Relaxed structures: SrGe2

Films of SrGe2 with (11-20) faces were cut to different thicknesses. Each has the bulk's composition, and bare surfaces. The in-plane lattice was held at the bulk's, and all atoms relaxed.

The (11-20) surface of SrGe2 (P-3m1), 6.3 Å film, relaxed in PBE (GPAW):
9
Lattice="5.1663 0 0 0 7.2379 0 0 0 17.1802" pbc="T T F"
Ge 2.583 1.281 6.282
Ge 2.584 5.957 6.282
Sr 0 3.619 6.373
Sr 0 0 8.59
Ge 2.584 2.323 8.59
Ge 2.583 4.915 8.59
Sr 0 3.619 10.807
Ge 2.583 1.281 10.898
Ge 2.584 5.957 10.898

The (11-20) surface of SrGe2 (P-3m1), 8.4 Å film, relaxed in PBE (GPAW):
12
Lattice="5.1663 0 0 0 7.2379 0 0 0 19.2703" pbc="T T F"
Ge 2.514 1.269 6.285
Ge 2.652 5.969 6.285
Sr 0 3.619 6.374
Sr 0 0 8.413
Ge 2.887 2.367 8.538
Ge 2.279 4.871 8.538
Ge 2.279 1.252 10.732
Ge 2.887 5.986 10.732
Sr 0 3.619 10.857
Sr 0 0 12.897
Ge 2.652 2.35 12.985
Ge 2.514 4.888 12.985

The (11-20) surface of SrGe2 (P-3m1), 10.5 Å film, relaxed in PBE (GPAW):
15
Lattice="5.1663 0 0 0 7.2379 0 0 0 21.3605" pbc="T T F"
Ge 2.526 1.258 6.308
Ge 2.64 5.98 6.308
Sr 0 3.619 6.4
Sr 0 0 8.368
Ge 2.918 2.369 8.57
Ge 2.248 4.869 8.57
Ge 2.049 1.173 10.68
Sr 0 3.619 10.68
Ge 3.118 6.065 10.68
Ge 2.918 2.369 12.79
Ge 2.248 4.869 12.79
Sr 0 0 12.992
Sr 0 3.619 14.961
Ge 2.526 1.258 15.052
Ge 2.64 5.98 15.052

The (11-20) surface of SrGe2 (P-3m1), 12.5 Å film, relaxed in PBE (GPAW):
18
Lattice="5.1663 0 0 0 7.2379 0 0 0 23.4506" pbc="T T F"
Ge 2.514 1.253 6.319
Ge 2.652 5.985 6.319
Sr 0 3.619 6.386
Sr 0 0 8.385
Ge 2.949 2.378 8.57
Ge 2.217 4.86 8.57
Sr 0 3.619 10.635
Ge 2.082 1.2 10.687
Ge 3.084 6.038 10.687
Sr 0 0 12.815
Ge 3.084 2.419 12.764
Ge 2.082 4.818 12.764
Ge 2.217 1.241 14.88
Ge 2.949 5.997 14.88
Sr 0 3.619 15.066
Sr 0 0 17.065
Ge 2.652 2.366 17.132
Ge 2.514 4.872 17.132
